Relaxed structures: Cd4SbB3O10

In Cd4SbB3O10, every Cd atom was replaced by Ca, Zn or Hg. Each began in the structure of Cd4SbB3O10, and the atoms and the lattice relaxed within its symmetry.

Cd4SbB3O10 (Cm), relaxed in PBE (Quantum ESPRESSO):
{"group": "Cm", "cell": {"a": 8.06, "b": 16.248, "c": 3.579, "beta": 100.33}, "sites": [["B", "2a", 0.3239, 0.5, 0.1793], ["B", "4b", 0.384, 0.2003, 0.5887], ["Cd", "4b", 0.0866, 0.1142, 0.8146], ["Cd", "4b", 0.2088, 0.3217, 0.1771], ["O", "2a", 0.1486, 0.5, 0.0694], ["O", "2a", 0.2596, 0, 0.889], ["O", "4b", 0.0203, 0.3546, 0.649], ["O", "4b", 0.2312, 0.1783, 0.3665], ["O", "4b", 0.3969, 0.2777, 0.7509], ["O", "4b", 0.4066, 0.4256, 0.24], ["Sb", "2a", 0.4505, 0, 0.5953]]}

Zn4SbB3O10 (Cm), held on the lattice of Cd4SbB3O10, relaxed in PBE (Quantum ESPRESSO):
{"group": "Cm", "cell": {"a": 8.061, "b": 16.248, "c": 3.579, "beta": 100.33}, "sites": [["B", "2a", 0.3262, 0.5, 0.0663], ["B", "4b", 0.3615, 0.1911, 0.6128], ["O", "2a", 0.1658, 0.5, 0.1607], ["O", "2a", 0.2768, 0, 0.0224], ["O", "4b", 0.0061, 0.3477, 0.8029], ["O", "4b", 0.2178, 0.1411, 0.5098], ["O", "4b", 0.3447, 0.2753, 0.5431], ["O", "4b", 0.3995, 0.425, 0.0186], ["Sb", "2a", 0.4618, 0, 0.7139], ["Zn", "4b", 0.131, 0.1007, 0.9709], ["Zn", "4b", 0.2498, 0.3252, 0.0137]]}
